Computed properties of Ti4Al3Cu (I4/mmm)

This crystal was modelled from TiAl (P4/mmm) by replacing 25% of the Al by Cu in an ordered pattern.

VASP relaxed the cell in PBEsol, with PBE PAW potentials (Al, Ti_sv, Cu), a 500 eV cutoff, Gaussian smearing of 0.1 eV. A copy was also relaxed with the machine-learned potential PET-OMAD-S.

Computing times, on virtual CPUs of a shared server
Method | k-points | One run
PBEsol (VASP) | 9×9×9 | 3 min on 1 CPU
SCAN (VASP) | 9×9×9 | 6.4 min on 2 CPUs
PET-OMAD-S | n/a | under 1 s on 1 CPU
One run is the wall time to compute the 8-atom cell from scratch, at fixed geometry with those k-points, plus any analysis of its bands, orbitals and charges, which differs between methods.

The thermal expansion is from quasi-harmonic theory to first order, for the perfect crystal. Against 85 measured crystals, PBEsol's mean coefficient was typically 8% off in insulators and 12% in metals, mostly too low, and one time in ten a quarter off or more. The phonons were computed in supercells, with k-meshes of their own and a smearing of 0.3 eV. The learned potential's expansion is only a rough guide: typically 10% off PBEsol's, and at times a third or more. A metal's electrons add a small part, which the learned potential leaves out. The heat capacity is that of harmonic phonons and any free electrons at the static lattice, with the work of expansion. Against 97 measured crystals, PBEsol's heat capacity was typically 1.5% off, and one time in ten 5% or more.

{"space_group": "I4/mmm (No. 139)", "abc_angstrom": [5.533, 5.533, 7.962], "angles": [90, 90, 90], "sites": [["Cu", "2a", 0, 0, 0], ["Al", "4c", 0, 0.5, 0], ["Al", "2b", 0, 0, 0.5], ["Ti", "8f", 0.25, 0.25, 0.25]]}

Formation energy (eV/atom): PBEsol gives −0.333, PET-OMAD-S gives −0.314
Volume per atom (Å³): PBEsol gives 15.23, PET-OMAD-S gives 15.24
Mean linear thermal expansion coefficient at 300 K (10⁻⁶/K): PBEsol gives 9.89, PET-OMAD-S gives 13.20
Heat capacity at constant pressure at 300 K (J/(K·mol of atoms)): PBEsol gives 23.4, PET-OMAD-S gives 23.1

It has no band gap in PBEsol, and the states at the Fermi level are mainly Ti d. The force field EAM disagrees on the volume per atom, giving 16.65 Å³.

At 0 K, PBEsol finds no imaginary vibration at the zone centre. Its PBEsol energy of mixing from TiAl and TiCu in the P4/mmm structure is −10 meV/atom.